Computed properties of CoCu3 (P-6m2)

The starting structure is that of Cu (P6_3/mmc), with 1/4 of the Cu replaced by Co in one ordered arrangement.

How was it computed?
Quantum ESPRESSO relaxed the cell in PBE, with GBRV 1.5 ultrasoft PBE pseudopotentials, cutoffs of 50 Ry for the orbitals and 400 Ry for the density, and Gaussian smearing of 0.1 eV. That geometry also served for rSCAN (VASP). A copy was also relaxed with the machine-learned potential MACE-MPA-0.

Computing times, on virtual CPUs of a shared server
Method | k-points | One run
PBE (Quantum ESPRESSO) | 17×17×5 | 2.1 min on 8 CPUs
rSCAN (VASP) | 17×17×5 | not given
MACE-MPA-0 | n/a | under 1 s on 1 CPU
One run is the wall time to compute the 4-atom cell from scratch, at fixed geometry with those k-points, plus any analysis of its bands, orbitals and charges, which differs between methods.

The density of states is a broadened average over interpolated bands, and can be 20% or more from the value at the Fermi level itself. The Fermi velocity is from interpolated bands, which at times puts it 10 to 20% too low. Bulk CoCu3 was computed with parallel spins. At its relaxed geometry under PBE, one antiparallel start ends about 170 meV per magnetic atom higher, and no other order was tried.

Where are the atoms?
The crystal is hexagonal (P-6m2). Its primitive cell in fractional coordinates:
a, b, c = 2.525, 2.525, 8.425 Å; α, β, γ = 90°, 90°, 120°
Co 0.6667 0.3333 0.5
Cu 0 0 0.7481
Cu 0.3333 0.6667 0
Cu 0 0 0.2519

What does the calculation predict?
Property | PBE | MACE-MPA-0 | rSCAN
Formation energy (eV/atom) | 0.085 | 0.083 | n/a
Spin moment per atom (μB) | 0.40 | n/a | 0.46
Volume per atom (Å³) | 11.63 | 11.68 | n/a
Bulk modulus (GPa) | n/a | 137 | n/a
Density of states at E_F (states/eV per atom) | 0.67 | n/a | 0.49
Mean Fermi velocity (10⁵ m/s) | 4.3 | n/a | 5.5

It has no band gap in PBE, and the states at the Fermi level are mainly Co d and Cu d.

What is known of its stability?
At 0 K, MACE-MPA-0 finds no imaginary vibration in a supercell of 64 atoms. In PBE it is unstable against its elements.